Relaxed structures: TaNbN

In TaNbN, a fraction x of the Nb atoms was replaced by Zr. Every composition used one cell of 9 atoms with 3 of these sites, and the atoms and the lattice relaxed.

Ta3ZrNb2N3 (Cm), relaxed in PBEsol (Quantum ESPRESSO):
{"group": "Cm", "cell": {"a": 5.309, "b": 9.2, "c": 4.964, "beta": 90.58}, "sites": [["N", "2a", 0.0052, 0, 0.9917], ["N", "4b", 0.4983, 0.1692, 0.507], ["Nb", "4b", 0.1672, 0.167, 0.2475], ["Ta", "2a", 0.3303, 0, 0.7455], ["Ta", "4b", 0.3343, 0.3313, 0.7538], ["Zr", "2a", 0.165, 0.5, 0.2462]]}

Ta3Zr2NbN3 (Cm), relaxed in PBEsol (Quantum ESPRESSO):
{"group": "Cm", "cell": {"a": 5.359, "b": 9.262, "c": 5.01, "beta": 90.63}, "sites": [["N", "2a", 0.006, 0, 0.9874], ["N", "4b", 0.4988, 0.1642, 0.5113], ["Nb", "2a", 0.3352, 0, 0.2478], ["Ta", "2a", 0.1606, 0.5, 0.7555], ["Ta", "4b", 0.1678, 0.1653, 0.7465], ["Zr", "4b", 0.3325, 0.3328, 0.2468]]}

TaZrN (P31m), relaxed in r2SCAN (VASP):
{"group": "P31m", "cell": {"a": 5.457, "c": 5.065}, "sites": [["N", "1a", 0, 0, 0.9825], ["N", "2b", "1/3", "2/3", 0.5153], ["Ta", "3c", 0, 0.3349, 0.7492], ["Zr", "3c", 0, 0.6657, 0.2464]]}

TaZrN (P31m), relaxed in PBEsol (Quantum ESPRESSO):
{"group": "P31m", "cell": {"a": 5.409, "c": 5.041}, "sites": [["N", "1a", 0, 0, 0.9825], ["N", "2b", "1/3", "2/3", 0.5158], ["Ta", "3c", 0, 0.3342, 0.7478], ["Zr", "3c", 0, 0.6658, 0.2475]]}
